Relaxed structures: RbBi2

The amount of K in RbBi2 was varied, by putting it in place of one Rb atom in cells of 24 and 12 atoms. In each cell the atoms and the lattice relaxed.

RbBi2 (Fd-3m), relaxed in r2SCAN (VASP):
{"group": "Fd-3m", "origin": 2, "cell": {"a": 9.604}, "sites": [["Bi", "16c", 0, 0, 0], ["Rb", "8b", 0.125, 0.125, 0.625]]}

RbBi2 (Fd-3m), relaxed in AM05 (VASP):
{"group": "Fd-3m", "origin": 2, "cell": {"a": 9.53}, "sites": [["Bi", "16c", 0, 0, 0], ["Rb", "8b", 0.125, 0.125, 0.625]]}

K substituting for Rb in RbBi2 (Fd-3m), 12.5% K, relaxed in r2SCAN (VASP):
{"group": "P-43m", "cell": {"a": 9.59}, "sites": [["Bi", "4e", 0.375, 0.375, 0.375], ["Bi", "12i", 0.1244, 0.1244, 0.3735], ["K", "1a", 0, 0, 0], ["Rb", "3c", 0, 0.5, 0.5], ["Rb", "4e", 0.2502, 0.2502, 0.7498]]}

K substituting for Rb in RbBi2 (Fd-3m), 12.5% K, relaxed in PBEsol (ABINIT):
{"group": "P-43m", "cell": {"a": 9.49}, "sites": [["Bi", "4e", 0.375, 0.375, 0.375], ["Bi", "12i", 0.1245, 0.1245, 0.3738], ["K", "1a", 0, 0, 0], ["Rb", "3c", 0, 0.5, 0.5], ["Rb", "4e", 0.2501, 0.2501, 0.7499]]}

K substituting for Rb in RbBi2 (Fd-3m), 12.5% K, relaxed in AM05 (VASP):
{"group": "P-43m", "cell": {"a": 9.518}, "sites": [["Bi", "4e", 0.3752, 0.3752, 0.3752], ["Bi", "12i", 0.1244, 0.1244, 0.3734], ["K", "1a", 0, 0, 0], ["Rb", "3c", 0, 0.5, 0.5], ["Rb", "4e", 0.2503, 0.2503, 0.7497]]}

K substituting for Rb in RbBi2 (Fd-3m), 25% K, relaxed in r2SCAN (VASP) (doubtful: the k-mesh, or the interpolation on it, may be too coarse):
{"group": "P-4m2", "cell": {"a": 6.773, "c": 9.739}, "sites": [["Bi", "4j", 0, 0.2392, 0.3708], ["Bi", "4k", 0.2368, 0.5, 0.1202], ["K", "1a", 0, 0, 0], ["Rb", "1c", 0.5, 0.5, 0.5], ["Rb", "2g", 0, 0.5, 0.7484]]}

K substituting for Rb in RbBi2 (Fd-3m), 25% K, relaxed in PBEsol (ABINIT) (doubtful: the k-mesh, or the interpolation on it, may be too coarse):
{"group": "P-4m2", "cell": {"a": 6.691, "c": 9.607}, "sites": [["Bi", "4j", 0, 0.2467, 0.373], ["Bi", "4k", 0.2461, 0.5, 0.123], ["K", "1a", 0, 0, 0], ["Rb", "1c", 0.5, 0.5, 0.5], ["Rb", "2g", 0, 0.5, 0.7495]]}

K substituting for Rb in RbBi2 (Fd-3m), 25% K, relaxed in AM05 (VASP) (doubtful: the k-mesh, or the interpolation on it, may be too coarse):
{"group": "P-4m2", "cell": {"a": 6.722, "c": 9.624}, "sites": [["Bi", "4j", 0, 0.2452, 0.3725], ["Bi", "4k", 0.2447, 0.5, 0.1224], ["K", "1a", 0, 0, 0], ["Rb", "1c", 0.5, 0.5, 0.5], ["Rb", "2g", 0, 0.5, 0.7492]]}
